CdMg3S3Te (P3m1)

CdMg3S3Te was derived from CdZn3S3Te (P3m1; itself made from ZnS by substitution) by replacing Zn by Mg.

How was it computed?
Structure relaxed by PBEsol in the program VASP. Also run on that structure: the hybrid HSE06@PBE (GPAW). Relaxed separately: the machine-learned potential PET-OMAD-S.

Computing times, on virtual CPUs of a shared Intel Xeon server
Method | k-points | One run
PBEsol (VASP) | 7×7×2 | not given
HSE06@PBE (GPAW) | 4×4×1 | 49 s on 2 CPUs
PET-OMAD-S | n/a | under 1 s on 1 CPU
One run is the wall time to compute the 8-atom cell from scratch, at fixed geometry with those k-points, plus any analysis of its bands, orbitals and charges, which differs between methods.

Spin-orbit coupling is left out of the properties listed below, though the crystal holds Te. The formation energy's elemental references include the S8 molecule.

What does the calculation predict?
Property | Method and value
Band gap (eV) | PBEsol gives 0.89, HSE06@PBE gives 1.74
Formation energy (eV/atom) | PBEsol gives −1.033, PET-OMAD-S gives −1.041
Volume per atom (Å³) | PBEsol gives 25.49, PET-OMAD-S gives 25.48
Bulk modulus (GPa) | PBEsol gives 51, PET-OMAD-S gives 50
Harmonic-mean electron mass (m_e) | PBEsol gives 0.204
Harmonic-mean hole mass (m_e) | PBEsol gives 0.45

In PBEsol the gap is direct; the valence edge is mainly Te p; the conduction edge is mainly S s and Cd s.

What is known of its stability?
At 0 K, PBEsol finds no imaginary vibration at the zone centre.

Where are the atoms?
The crystal is trigonal, P3m1 (No. 156), with a = 4.172 Å, c = 13.526 Å. Its sites are S 1c (2/3, 1/3, 0.5461), 1b (1/3, 2/3, 0.3161), 1c (2/3, 1/3, 0.0694); Mg 1b (1/3, 2/3, 0.0220), 1c (2/3, 1/3, 0.7266), 1b (1/3, 2/3, 0.4973); Cd 1c (2/3, 1/3, 0.2568); Te 1b (1/3, 2/3, 0.8157). Cd has 4 S at 2.53 to 2.54 Å.